Relaxed structures: CoFe

Biaxial strain was applied to CoFe in the (001) plane. Positive strain is tensile. Indices refer to the conventional cell of the ordered crystal (Pmm2). On the cubic axes of the simpler crystal in which Fe and Co aren't told apart, (001) is of the type {110}. The atoms and the rest of the lattice relaxed, so that the only stress is the imposed one.

CoFe (Pmm2), -1% biaxial strain in the (001) plane, spin-polarized, relaxed in PBEsol (VASP):
{"group": "Pmm2", "cell": {"a": 2.755, "b": 3.914, "c": 7.964}, "sites": [["Co", "1a", 0, 0, 0.0022], ["Co", "1b", 0, 0.5, 0.2468], ["Co", "1c", 0.5, 0, 0.2535], ["Co", "1c", 0.5, 0, 0.7494], ["Fe", "1a", 0, 0, 0.4995], ["Fe", "1b", 0, 0.5, 0.7501], ["Fe", "1d", 0.5, 0.5, 0.4986], ["Fe", "1d", 0.5, 0.5, 0.9999]]}

CoFe (Pmm2), -2% biaxial strain in the (001) plane, spin-polarized, relaxed in PBEsol (VASP):
{"group": "Pmm2", "cell": {"a": 2.727, "b": 3.874, "c": 8.021}, "sites": [["Co", "1a", 0, 0, 0.0024], ["Co", "1b", 0, 0.5, 0.2464], ["Co", "1c", 0.5, 0, 0.2537], ["Co", "1c", 0.5, 0, 0.7493], ["Fe", "1a", 0, 0, 0.4995], ["Fe", "1b", 0, 0.5, 0.7502], ["Fe", "1d", 0.5, 0.5, 0.4987], ["Fe", "1d", 0.5, 0.5, 0.9997]]}

CoFe (Pmm2), -3% biaxial strain in the (001) plane, spin-polarized, relaxed in PBEsol (VASP):
{"group": "Pmm2", "cell": {"a": 2.699, "b": 3.835, "c": 8.079}, "sites": [["Co", "1a", 0, 0, 0.0026], ["Co", "1b", 0, 0.5, 0.246], ["Co", "1c", 0.5, 0, 0.2539], ["Co", "1c", 0.5, 0, 0.7494], ["Fe", "1a", 0, 0, 0.4995], ["Fe", "1b", 0, 0.5, 0.7504], ["Fe", "1d", 0.5, 0.5, 0.4988], ["Fe", "1d", 0.5, 0.5, 0.9995]]}

CoFe (Pmm2), -3% biaxial strain in the (001) plane, other dimensions held, spin-polarized, relaxed in PBEsol (VASP):
{"group": "Pmm2", "cell": {"a": 2.699, "b": 3.835, "c": 7.907}, "sites": [["Co", "1a", 0, 0, 0.0025], ["Co", "1b", 0, 0.5, 0.2462], ["Co", "1c", 0.5, 0, 0.2538], ["Co", "1c", 0.5, 0, 0.7494], ["Fe", "1a", 0, 0, 0.4995], ["Fe", "1b", 0, 0.5, 0.7503], ["Fe", "1d", 0.5, 0.5, 0.4989], ["Fe", "1d", 0.5, 0.5, 0.9994]]}
